Relaxed structures: GeSiO4

In GeSiO4, every Ge atom was replaced by Ti or Sn. Each began in the structure of GeSiO4, and the atoms and the lattice relaxed within its symmetry.

SnSiO4 (Cmmm), held on the lattice of GeSiO4, relaxed in LDA (VASP):
{"group": "Cmmm", "cell": {"a": 6.013, "b": 6.074, "c": 2.773}, "sites": [["O", "4h", 0.2232, 0, 0.5], ["O", "4i", 0, 0.3204, 0], ["Si", "2c", 0, 0.5, 0.5], ["Sn", "2a", 0, 0, 0]]}
